Relaxed structures: TiPdAu

A uniaxial stress strained TiPdAu along [110]. Positive strain is tensile. The atoms and the rest of the lattice relaxed, so that the only stress is the imposed one.

TiPdAu (I4mm), relaxed in r2SCAN (VASP):
{"group": "I4mm", "cell": {"a": 3.357, "c": 8.522}, "sites": [["Au", "2a", 0, 0, 0.3317], ["Pd", "2a", 0, 0, 0.6535], ["Ti", "2a", 0, 0, 0.9993]]}

TiPdAu (I4mm), relaxed in SOGGA (VASP):
{"group": "I4mm", "cell": {"a": 3.317, "c": 8.422}, "sites": [["Au", "2a", 0, 0, 0.3313], ["Pd", "2a", 0, 0, 0.6543], ["Ti", "2a", 0, 0, 0.999]]}

TiPdAu (I4mm), -1% uniaxial strain along [110], relaxed in r2SCAN (VASP):
{"group": "Fmm2", "cell": {"a": 4.7, "b": 4.748, "c": 8.565}, "sites": [["Au", "4a", 0, 0, 0.6681], ["Pd", "4a", 0, 0, 0.3471], ["Ti", "4a", 0, 0, 0.0003]]}

TiPdAu (I4mm), -1% uniaxial strain along [110], relaxed in PBEsol (GPAW):
{"group": "Fmm2", "cell": {"a": 4.67, "b": 4.717, "c": 8.517}, "sites": [["Au", "4a", 0, 0, 0.6684], ["Pd", "4a", 0, 0, 0.347], ["Ti", "4a", 0, 0, 0]]}

TiPdAu (I4mm), -1% uniaxial strain along [110], relaxed in SOGGA (VASP):
{"group": "Fmm2", "cell": {"a": 4.644, "b": 4.692, "c": 8.463}, "sites": [["Au", "4a", 0, 0, 0.6685], ["Pd", "4a", 0, 0, 0.3463], ["Ti", "4a", 0, 0, 0.0007]]}

TiPdAu (I4mm), -1% uniaxial strain along [110], relaxed in LDA (SIESTA):
{"group": "Fmm2", "cell": {"a": 4.613, "b": 4.662, "c": 8.453}, "sites": [["Au", "4a", 0, 0, 0.6683], ["Pd", "4a", 0, 0, 0.3471], ["Ti", "4a", 0, 0, 0]]}

TiPdAu (I4mm), -2% uniaxial strain along [110], relaxed in r2SCAN (VASP):
{"group": "Fmm2", "cell": {"a": 4.652, "b": 4.749, "c": 8.613}, "sites": [["Au", "4a", 0, 0, 0.6679], ["Pd", "4a", 0, 0, 0.3478], ["Ti", "4a", 0, 0, 0.9998]]}

TiPdAu (I4mm), -2% uniaxial strain along [110], relaxed in PBEsol (GPAW):
{"group": "Fmm2", "cell": {"a": 4.623, "b": 4.717, "c": 8.564}, "sites": [["Au", "4a", 0, 0, 0.6682], ["Pd", "4a", 0, 0, 0.3477], ["Ti", "4a", 0, 0, 0.9996]]}

TiPdAu (I4mm), -2% uniaxial strain along [110], relaxed in SOGGA (VASP):
{"group": "Fmm2", "cell": {"a": 4.598, "b": 4.692, "c": 8.508}, "sites": [["Au", "4a", 0, 0, 0.6683], ["Pd", "4a", 0, 0, 0.3469], ["Ti", "4a", 0, 0, 0.0002]]}

TiPdAu (I4mm), -2% uniaxial strain along [110], relaxed in LDA (SIESTA):
{"group": "Fmm2", "cell": {"a": 4.567, "b": 4.663, "c": 8.503}, "sites": [["Au", "4a", 0, 0, 0.6681], ["Pd", "4a", 0, 0, 0.3478], ["Ti", "4a", 0, 0, 0.9996]]}

TiPdAu (I4mm), -3% uniaxial strain along [110], relaxed in r2SCAN (VASP):
{"group": "Fmm2", "cell": {"a": 4.605, "b": 4.749, "c": 8.666}, "sites": [["Au", "4a", 0, 0, 0.6676], ["Pd", "4a", 0, 0, 0.3485], ["Ti", "4a", 0, 0, 0.9994]]}

TiPdAu (I4mm), -3% uniaxial strain along [110], relaxed in PBEsol (GPAW):
{"group": "Fmm2", "cell": {"a": 4.575, "b": 4.717, "c": 8.617}, "sites": [["Au", "4a", 0, 0, 0.668], ["Pd", "4a", 0, 0, 0.3484], ["Ti", "4a", 0, 0, 0.9991]]}

TiPdAu (I4mm), -3% uniaxial strain along [110], relaxed in SOGGA (VASP):
{"group": "Fmm2", "cell": {"a": 4.551, "b": 4.692, "c": 8.558}, "sites": [["Au", "4a", 0, 0, 0.6681], ["Pd", "4a", 0, 0, 0.3476], ["Ti", "4a", 0, 0, 0.9998]]}

TiPdAu (I4mm), -3% uniaxial strain along [110], relaxed in LDA (SIESTA):
{"group": "Fmm2", "cell": {"a": 4.52, "b": 4.663, "c": 8.556}, "sites": [["Au", "4a", 0, 0, 0.6678], ["Pd", "4a", 0, 0, 0.3485], ["Ti", "4a", 0, 0, 0.9992]]}

TiPdAu (I4mm), -3% uniaxial strain along [110], other dimensions held, relaxed in r2SCAN (VASP):
{"group": "Fmm2", "cell": {"a": 4.605, "b": 4.747, "c": 8.522}, "sites": [["Au", "4a", 0, 0, 0.668], ["Pd", "4a", 0, 0, 0.3471], ["Ti", "4a", 0, 0, 0.0004]]}

TiPdAu (I4mm), -3% uniaxial strain along [110], other dimensions held, relaxed in PBEsol (GPAW):
{"group": "Fmm2", "cell": {"a": 4.575, "b": 4.717, "c": 8.475}, "sites": [["Au", "4a", 0, 0, 0.6684], ["Pd", "4a", 0, 0, 0.3471], ["Ti", "4a", 0, 0, 0]]}

TiPdAu (I4mm), -3% uniaxial strain along [110], other dimensions held, relaxed in SOGGA (VASP):
{"group": "Fmm2", "cell": {"a": 4.551, "b": 4.691, "c": 8.422}, "sites": [["Au", "4a", 0, 0, 0.6685], ["Pd", "4a", 0, 0, 0.3463], ["Ti", "4a", 0, 0, 0.0007]]}

TiPdAu (I4mm), -3% uniaxial strain along [110], other dimensions held, relaxed in LDA (SIESTA):
{"group": "Fmm2", "cell": {"a": 4.52, "b": 4.66, "c": 8.413}, "sites": [["Au", "4a", 0, 0, 0.6683], ["Pd", "4a", 0, 0, 0.3472], ["Ti", "4a", 0, 0, 0]]}
